Relaxed structures: V2O5

The amount of N in V2O5 was varied, by putting it in place of one O atom (1-fold site) in cells of 28 and 14 atoms. In each cell the atoms and the lattice relaxed.

N substituting for O (1-fold site) in V2O5 (Pmmn), 5% N, spin-polarized, relaxed in PBE+D3(BJ) (VASP):
28
Lattice="-0.0079 4.2681 3.5662 0.0079 -4.2681 3.5662 11.7108 -0.0223 0" pbc="T T T"
V 4.124 -0.487 1.599
V 7.576 -0.465 1.596
O 2.153 -0.045 1.585
O 5.86 -0.028 1.615
O 9.581 0.023 1.612
V 1.727 -3.897 3.388
V 10 -3.811 3.388
O 1.658 -2.296 3.388
O 10.103 -2.215 3.388
O 3.743 -0.018 3.388
O 7.976 -0.025 3.388
O 0.003 0.213 3.388
V 1.758 0.407 3.388
V 9.921 0.491 3.388
N 1.724 2.077 3.388
O 9.906 2.084 3.388
O 4.161 -2.082 5.167
O 7.562 -2.061 5.186
V 4.124 -0.487 5.177
V 7.576 -0.465 5.18
O 2.153 -0.045 5.191
O 5.86 -0.028 5.161
O 9.581 0.023 5.163
O 4.153 2.186 5.175
O 7.554 2.208 5.156
O 11.675 -0.084 6.954
O 3.774 -0.029 6.954
O 7.981 0.007 6.954

N substituting for O (1-fold site) in V2O5 (Pmmn), 10% N, spin-polarized, relaxed in PBE+D3(BJ) (VASP):
14
Lattice="0 0 -3.5853 -0.0099 -4.1384 0 -11.8583 -0.0284 0" pbc="T T T"
O -9.699 -4.058 -1.972
O -7.653 -2.01 -1.972
O -4.202 -2.047 -1.972
V -4.168 -0.45 -1.972
V -7.636 -0.409 -1.972
O -5.911 -0.021 -1.972
O -2.178 -0.007 -1.972
O -8.063 -4.156 -0.179
O -0.056 -4.116 -0.179
V -10.127 -3.842 -0.179
V -1.779 -3.725 -0.179
N -10.132 -2.16 -0.179
O -1.754 -2.124 -0.179
O -3.789 -0.029 -0.179
